Relaxed structures: WSeTe

Sheets with different numbers of (0001) layers were taken from layered WSeTe, stacked as in the bulk. Indices refer to the conventional cell of the ordered crystal (P-3m1). Each sheet stands free in vacuum, and its atoms and in-plane lattice relaxed.

WSeTe (P-3m1), relaxed in rev-vdW-DF2 (Quantum ESPRESSO):
{"group": "P-3m1", "cell": {"a": 3.423, "c": 27.261}, "sites": [["Se", "2d", "1/3", "2/3", 0.1924], ["Se", "2d", "1/3", "2/3", 0.5578], ["Te", "2d", "1/3", "2/3", 0.0634], ["Te", "2d", "1/3", "2/3", 0.6867], ["W", "2d", "1/3", "2/3", 0.3825], ["W", "2d", "1/3", "2/3", 0.8674]]}

A sheet of WSeTe (P-3m1), 2 layers, relaxed in rev-vdW-DF2 (Quantum ESPRESSO):
6
Lattice="3.4217 0 0 -1.7108 2.9633 0 0 0 23.3131" pbc="T T F"
Te 1.711 0.988 6.484
W 0 1.976 8.368
Se 1.711 0.988 9.998
Te 0 1.976 13.312
W 1.711 0.988 15.2
Se 0 1.976 16.826

A sheet of WSeTe (P-3m1), 3 layers, relaxed in rev-vdW-DF2 (Quantum ESPRESSO):
9
Lattice="3.4222 0 0 -1.7111 2.9637 0 0 0 29.9636" pbc="T T F"
Te 1.711 0.988 6.46
W 0 1.976 8.344
Se 1.711 0.988 9.973
Te 0 1.976 13.293
W 1.711 0.988 15.181
Se 0 1.976 16.809
Se 1.711 0.988 19.995
W 0 1.976 21.623
Te 1.711 0.988 23.508

A sheet of WSeTe (P-3m1), 4 layers, relaxed in rev-vdW-DF2 (Quantum ESPRESSO):
12
Lattice="3.4224 0 0 -1.7112 2.9639 0 0 0 36.7636" pbc="T T F"
Te 1.711 0.988 6.431
W 0 1.976 8.315
Se 1.711 0.988 9.944
Te 0 1.976 13.268
W 1.711 0.988 15.156
Se 0 1.976 16.784
Se 1.711 0.988 19.979
W 0 1.976 21.608
Te 1.711 0.988 23.496
Se 0 1.976 26.819
W 1.711 0.988 28.449
Te 0 1.976 30.333
